Orthorhombic Ru2WVO8 from first principles

This crystal was built from Hf2WVO8 (Cmmm; itself made from VO2 by substitution) by replacing Hf by Ru.

The geometry is from r2SCAN (our DFT code, 500 eV cutoff) under symmetry constraints. Single-point runs followed with optB88-vdW (VASP). Values from PBEsol (our DFT code) and the machine-learned potential SevenNet-l3i5 follow a separate relaxation.

Computing times, on virtual CPUs of a shared Intel Xeon (Granite Rapids) server
Method | k-points | One run
r2SCAN (our DFT code) | 7×7×6 | 2.1 min on 1 CPU
r2SCAN (VASP) | 7×7×6 | not given
PBEsol (our DFT code) | 7×7×6 | 93 s on 1 CPU
optB88-vdW (VASP) | 7×7×6 | not given
r2SCAN+rVV10 (our DFT code) | 7×7×6 | 65 s on 1 CPU
SevenNet-l3i5 | n/a | 1 s on 1 CPU
One run is the wall time to compute the 12-atom cell from scratch, at fixed geometry with those k-points, plus any analysis of its bands, orbitals and charges, which differs between methods.

The density of states is a broadened average over interpolated bands, and can be 20% or more from the value at the Fermi level itself.

Formation energy (eV/atom): r2SCAN gives −1.796, PBEsol gives −1.694
Volume per atom (Å³): r2SCAN gives 10.44, PBEsol gives 10.31, SevenNet-l3i5 gives 11.11
Bulk modulus (GPa): SevenNet-l3i5 gives 225
Density of states within 0.4 eV of E_F (states/eV per atom): r2SCAN gives 0.55, PBEsol gives 0.57, optB88-vdW gives 0.60
Highest phonon at Γ (cm⁻¹): PBEsol gives 745, SevenNet-l3i5 gives 757

It has no band gap in r2SCAN, and the states at the Fermi level are mainly Ru d and V d.

At 0 K, PBEsol finds no imaginary vibration at the zone centre.

The crystal is orthorhombic (Cmmm). Its primitive cell in POSCAR format:
Ru2WVO8
1.0
-3.3355 0 3.3236
-3.3355 0 -3.3236
0 -5.6496 0
O V Ru W
8 1 2 1
Direct
0.7071 0.2929 0
0.2929 0.7071 0
0.8011 0.8011 0.25
0.1989 0.1989 0.25
0.7212 0.2788 0.5
0.2788 0.7212 0.5
0.8011 0.8011 0.75
0.1989 0.1989 0.75
0 0 0.5
0.5 0.5 0.2663
0.5 0.5 0.7337
0 0 0